Relaxed structures: PtAl2

In PtAl2, one Al atom in 16 was replaced by Si, Ga or Pb. All runs used one cell of 24 atoms, in which the atoms and the lattice relaxed.

Si substituting for Al in PtAl2 (Fm-3m), 1 in 16, relaxed in PBE (Quantum ESPRESSO):
{"group": "F-43m", "cell": {"a": 11.863}, "sites": [["Al", "4b", 0, 0, 0.5], ["Al", "4c", 0.25, 0.25, 0.25], ["Al", "4d", 0.25, 0.25, 0.75], ["Al", "24f", 0, 0, 0.2506], ["Al", "24g", 0.0015, 0.25, 0.25], ["Pt", "16e", 0.1223, 0.1223, 0.1223], ["Pt", "16e", 0.1251, 0.1251, 0.6251], ["Si", "4a", 0, 0, 0]]}

Ga substituting for Al in PtAl2 (Fm-3m), 1 in 16, relaxed in PBE (Quantum ESPRESSO):
{"group": "F-43m", "cell": {"a": 11.894}, "sites": [["Al", "4b", 0, 0, 0.5], ["Al", "4c", 0.25, 0.25, 0.25], ["Al", "4d", 0.25, 0.25, 0.75], ["Al", "24f", 0, 0, 0.2503], ["Al", "24g", 0.0001, 0.25, 0.75], ["Ga", "4a", 0, 0, 0], ["Pt", "16e", 0.1251, 0.1251, 0.6251], ["Pt", "16e", 0.126, 0.126, 0.126]]}

Pb substituting for Al in PtAl2 (Fm-3m), 1 in 16, relaxed in PBE (Quantum ESPRESSO):
{"group": "F-43m", "cell": {"a": 12.003}, "sites": [["Al", "4b", 0, 0, 0.5], ["Al", "4c", 0.25, 0.25, 0.25], ["Al", "4d", 0.25, 0.25, 0.75], ["Al", "24f", 0, 0, 0.256], ["Al", "24g", 0.0008, 0.25, 0.75], ["Pb", "4a", 0, 0, 0], ["Pt", "16e", 0.1255, 0.1255, 0.6255], ["Pt", "16e", 0.1306, 0.1306, 0.1306]]}
